Relaxed structures: HfS3

The amount of Ni in HfS3 was varied, by putting it in place of one S atom (site 3 of 3) in cells of 32, 16 and 8 atoms. In each cell the atoms and the lattice relaxed.

HfS3 (P21/m), relaxed in rVV10 (our DFT code):
{"group": "P2_1/m", "cell": {"a": 5.15, "b": 3.64, "c": 9.037, "beta": 96.99}, "sites": [["Hf", "2e", 0.2169, 0.75, 0.3439], ["S", "2e", 0.028, 0.75, 0.8291], ["S", "2e", 0.2616, 0.25, 0.5532], ["S", "2e", 0.3813, 0.25, 0.1671]]}

HfS3 (P21/m), relaxed in LDA (VASP):
{"group": "P2_1/m", "cell": {"a": 4.974, "b": 3.539, "c": 8.791, "beta": 97.21}, "sites": [["Hf", "2e", 0.2153, 0.75, 0.343], ["S", "2e", 0.0349, 0.75, 0.8309], ["S", "2e", 0.2623, 0.25, 0.5548], ["S", "2e", 0.3835, 0.25, 0.1665]]}

Ni substituting for S (site 3 of 3) in HfS3 (P21/m), 4.17% Ni, relaxed in rVV10 (our DFT code):
32
Lattice="-5.1411 7.2547 -0.0317 -5.1411 -7.2547 -0.0317 3.989 0 9.0002" pbc="T T T"
S -3.39 0.869 1.446
S -3.39 4.572 1.446
S -3.36 -2.75 1.513
S -5.48 -2.68 1.476
S -8.501 0.936 1.481
S -5.508 0.941 1.548
S -0.339 0.866 1.508
S -5.508 4.5 1.548
Hf -4.481 -4.534 3.045
Hf -4.423 -0.907 3.064
Hf 0.718 -0.907 3.096
Hf -4.36 2.721 3.051
Ni -1.854 -4.534 3.96
S -7.001 -0.907 3.97
S -1.86 -0.906 4.002
S -1.857 2.721 3.993
S -4.401 -2.749 4.927
S -4.46 0.933 4.928
S -4.46 4.508 4.928
S 0.74 0.935 4.958
Hf -1.87 -6.318 5.881
Hf -1.87 -2.751 5.881
Hf -1.869 0.905 5.877
Hf -1.869 4.536 5.877
S -5.946 -0.911 7.396
S -0.805 -0.903 7.428
S -0.806 2.721 7.435
S -2.918 -4.534 7.497
S -0.805 -4.534 7.469
S -2.921 -0.901 7.451
S 2.22 -0.913 7.483
S -2.919 2.721 7.456

Ni substituting for S (site 3 of 3) in HfS3 (P21/m), 4.17% Ni, relaxed in r2SCAN+rVV10 (our DFT code):
32
Lattice="-5.0912 7.1651 -0.0106 -5.0912 -7.1651 -0.0106 3.9138 0 8.9233" pbc="T T T"
S -3.353 -2.719 1.549
S -5.439 -2.649 1.497
S -8.444 0.928 1.538
S -3.391 0.858 1.473
S -0.348 0.857 1.508
S -3.391 4.516 1.473
S -5.476 0.93 1.574
S -5.476 4.444 1.574
Hf -4.467 -4.478 3.06
Hf -4.404 -0.895 3.075
Hf 0.687 -0.896 3.085
Hf -4.339 2.687 3.062
Ni -1.858 -4.478 3.93
S -6.953 -0.895 3.97
S -1.861 -0.896 3.981
S -1.86 2.687 3.973
S -4.376 -2.716 4.913
S -4.435 0.924 4.913
S 0.715 0.924 4.923
S -4.435 4.45 4.913
Hf -1.865 -2.723 5.833
Hf -6.956 0.932 5.822
Hf -1.864 0.893 5.835
Hf -1.864 4.481 5.835
S -2.893 -4.478 7.437
S -0.814 -4.478 7.41
S -5.907 -0.896 7.358
S -2.899 -0.893 7.385
S -0.816 -0.896 7.368
S 2.193 -0.898 7.396
S -2.895 2.687 7.396
S -0.815 2.687 7.375

Ni substituting for S (site 3 of 3) in HfS3 (P21/m), 8.33% Ni, relaxed in rVV10 (our DFT code):
16
Lattice="-5.1308 3.6189 -0.0352 5.1308 3.6189 0.0352 1.1431 3.6189 -8.9621" pbc="T T T"
S 2.902 4.566 -7.459
S 2.902 8.1 -7.459
S 0.773 4.472 -7.403
S 0.773 8.195 -7.403
Hf -3.204 6.333 -5.909
Hf 1.8 6.333 -5.887
S -0.706 6.333 -4.969
Ni 4.426 6.333 -4.968
S -3.268 4.518 -4.05
S 1.863 4.529 -4.015
Hf -0.714 4.501 -3.087
Hf 4.417 4.546 -3.052
S -1.761 2.714 -1.475
S 0.355 2.714 -1.511
S -1.764 6.333 -1.514
S 0.35 6.333 -1.538

Ni substituting for S (site 3 of 3) in HfS3 (P21/m), 8.33% Ni, relaxed in r2SCAN+rVV10 (our DFT code):
16
Lattice="-5.0799 3.5725 -0.0159 5.0799 3.5725 0.0159 1.1651 3.5725 -8.9043" pbc="T T T"
S 2.884 4.509 -7.386
S 2.884 7.995 -7.386
S 0.788 4.415 -7.345
S 0.788 8.089 -7.345
Hf -3.157 6.252 -5.841
Hf 1.791 6.252 -5.835
Ni 4.399 6.252 -4.959
S -0.684 6.252 -4.935
S -3.221 4.462 -4.008
S 1.859 4.469 -3.992
Hf -0.687 4.439 -3.078
Hf 4.393 4.492 -3.062
S -1.719 2.679 -1.483
S 0.364 2.679 -1.509
S -1.721 6.252 -1.527
S 0.36 6.252 -1.543

Ni substituting for S (site 3 of 3) in HfS3 (P21/m), 16.7% Ni, relaxed in rVV10 (our DFT code):
8
Lattice="0 -3.6201 0 -4.6488 0 -1.639 -2.0851 0 -10.3073" pbc="T T T"
S -5.59 -2.715 -9.453
S -3.434 -2.715 -9.506
Hf -4.543 -0.905 -7.945
S -4.041 -2.715 -6.083
Ni -2.552 -0.905 -5.863
Hf -2.038 -2.715 -4.012
S -3.422 -0.905 -2.625
S -1.315 -0.905 -2.299
